Relaxed structures: PtAuSn2

In PtAuSn2, one Sn atom in 18 was replaced by Al, Ga or In. All runs used one cell of 36 atoms, in which the atoms and the lattice relaxed.

PtAuSn2 (P-3m1), relaxed in PBE:
{"group": "P-3m1", "cell": {"a": 4.278, "c": 5.61}, "sites": [["Au", "1b", 0, 0, 0.5], ["Pt", "1a", 0, 0, 0], ["Sn", "2d", "1/3", "2/3", 0.771]]}

Al substituting for Sn in PtAuSn2 (P-3m1), 1 in 18, relaxed in PBE:
{"group": "R3m", "cell": {"a": 12.796, "c": 16.74}, "sites": [["Al", "3a", 0, 0, 0.9563], ["Au", "9b", 0.1011, 0.2022, 0.0538], ["Au", "9b", 0.111, 0.2221, 0.3883], ["Au", "9b", 0.1111, 0.2222, 0.7237], ["Pt", "9b", 0.1067, 0.2133, 0.891], ["Pt", "9b", 0.1081, 0.554, 0.8876], ["Pt", "9b", 0.1111, 0.2222, 0.5562], ["Sn", "3a", 0, 0, 0.2966], ["Sn", "3a", 0, 0, 0.6314], ["Sn", "9b", 0.2211, 0.4422, 0.8146], ["Sn", "9b", 0.2218, 0.4436, 0.1439], ["Sn", "9b", 0.222, 0.444, 0.4797], ["Sn", "18c", 0.0002, 0.3316, 0.9665]]}

Ga substituting for Sn in PtAuSn2 (P-3m1), 1 in 18, relaxed in PBE:
{"group": "R3m", "cell": {"a": 12.803, "c": 16.748}, "sites": [["Au", "9b", 0.1047, 0.2094, 0.0542], ["Au", "9b", 0.1107, 0.5554, 0.0552], ["Au", "9b", 0.1109, 0.2218, 0.7234], ["Ga", "3a", 0, 0, 0.9584], ["Pt", "9b", 0.108, 0.2161, 0.8905], ["Pt", "9b", 0.1094, 0.5547, 0.8879], ["Pt", "9b", 0.111, 0.222, 0.5561], ["Sn", "3a", 0, 0, 0.2976], ["Sn", "3a", 0, 0, 0.6315], ["Sn", "9b", 0.2212, 0.4424, 0.8139], ["Sn", "9b", 0.2218, 0.4436, 0.1443], ["Sn", "9b", 0.222, 0.4439, 0.4798], ["Sn", "18c", 0.0002, 0.3322, 0.9661]]}

In substituting for Sn in PtAuSn2 (P-3m1), 1 in 18, relaxed in PBE:
{"group": "R3m", "cell": {"a": 12.857, "c": 16.743}, "sites": [["Au", "9b", 0.1102, 0.5551, 0.0558], ["Au", "9b", 0.1105, 0.5553, 0.7213], ["Au", "9b", 0.1111, 0.2221, 0.7227], ["In", "3a", 0, 0, 0.9655], ["Pt", "9b", 0.1083, 0.5541, 0.5552], ["Pt", "9b", 0.111, 0.5555, 0.8883], ["Pt", "9b", 0.1111, 0.2221, 0.5563], ["Sn", "3a", 0, 0, 0.2986], ["Sn", "3a", 0, 0, 0.6323], ["Sn", "9b", 0.2207, 0.1103, 0.1444], ["Sn", "9b", 0.2215, 0.1107, 0.4793], ["Sn", "9b", 0.2218, 0.1109, 0.8142], ["Sn", "18c", 0.0002, 0.334, 0.9652]]}
